Relaxed structures: Mn2CoInN

Biaxial strain was applied to Mn2CoInN in the (001) plane. Positive strain is tensile. The atoms and the rest of the lattice relaxed, so that the only stress is the imposed one.

Mn2CoInN (P4/mmm), -2% biaxial strain in the (001) plane, spin-polarized, relaxed in PBEsol (VASP):
{"group": "P4/mmm", "cell": {"a": 3.708, "c": 3.986}, "sites": [["Co", "1a", 0, 0, 0], ["In", "1c", 0.5, 0.5, 0], ["Mn", "2e", 0, 0.5, 0.5], ["N", "1b", 0, 0, 0.5]]}

Mn2CoInN (P4/mmm), -1% biaxial strain in the (001) plane, spin-polarized, relaxed in PBEsol (VASP):
{"group": "P4/mmm", "cell": {"a": 3.745, "c": 3.952}, "sites": [["Co", "1a", 0, 0, 0], ["In", "1c", 0.5, 0.5, 0], ["Mn", "2e", 0, 0.5, 0.5], ["N", "1b", 0, 0, 0.5]]}

Mn2CoInN (P4/mmm), +1% biaxial strain in the (001) plane, spin-polarized, relaxed in PBEsol (VASP):
{"group": "P4/mmm", "cell": {"a": 3.821, "c": 3.884}, "sites": [["Co", "1a", 0, 0, 0], ["In", "1c", 0.5, 0.5, 0], ["Mn", "2e", 0, 0.5, 0.5], ["N", "1b", 0, 0, 0.5]]}

Mn2CoInN (P4/mmm), +2% biaxial strain in the (001) plane, spin-polarized, relaxed in PBEsol (VASP):
{"group": "P4/mmm", "cell": {"a": 3.859, "c": 3.848}, "sites": [["Co", "1a", 0, 0, 0], ["In", "1c", 0.5, 0.5, 0], ["Mn", "2e", 0, 0.5, 0.5], ["N", "1b", 0, 0, 0.5]]}

Mn2CoInN (P4/mmm), +2% biaxial strain in the (001) plane, other dimensions held, spin-polarized, relaxed in PBEsol (VASP):
{"group": "P4/mmm", "cell": {"a": 3.859, "c": 3.918}, "sites": [["Co", "1a", 0, 0, 0], ["In", "1c", 0.5, 0.5, 0], ["Mn", "2e", 0, 0.5, 0.5], ["N", "1b", 0, 0, 0.5]]}
